Trigonal Pt2Co3AgAl6 from first principles

Pt2Co3AgAl6 was built from Ru2Co3AgAl6 (P-3m1; itself made from RuCoAl2 by substitution) by replacing Ru by Pt.

PBE: plane-wave DFT (Quantum ESPRESSO), gave the structure
PET-OMat-S: machine-learned potential, relaxed for itself
SCAN: meta-GGA DFT (VASP), at the PBE geometry

Computing times, on virtual CPUs of a shared server
Method | k-points | One run
PBE (Quantum ESPRESSO) | 8×8×3 | 3.6 min on 8 CPUs
SCAN (VASP) | 8×8×3 | not given
PET-OMat-S | n/a | under 1 s on 1 CPU
One run is the wall time to compute the 12-atom cell from scratch, at fixed geometry with those k-points, plus any analysis of its bands, orbitals and charges, which differs between methods.

The density of states is a broadened average over interpolated bands, and can be 20% or more from the value at the Fermi level itself. The spins were started parallel, and another order may lie lower.

The crystal is trigonal (P-3m1). Its primitive cell in extended XYZ format, in Å:
12
Lattice="4.2314 0 0 -2.1157 3.6645 0 0 0 10.4278" pbc="T T T"
Al 0 2.443 6.122
Al 2.116 1.221 4.306
Al 0 0 2.574
Al 0 2.443 0.86
Al 2.116 1.221 9.568
Al 0 0 7.853
Co 2.116 1.221 7.015
Co 0 2.443 3.412
Co 0 0 0
Pt 2.116 1.221 1.724
Pt 0 2.443 8.704
Ag 0 0 5.214

At 0 K, PET-OMat-S finds no imaginary vibration in a supercell of 48 atoms.

Property | PBE | PET-OMat-S | SCAN
Formation energy (eV/atom) | −0.539 | −0.568 | n/a
Spin moment per atom (μB) | 0.11 | n/a | 0.37
Volume per atom (Å³) | 13.47 | 13.49 | n/a
Bulk modulus (GPa) | n/a | 153 | n/a
Density of states within 0.4 eV of E_F (states/eV per atom) | 0.50 | n/a | 0.22

It has no band gap in PBE.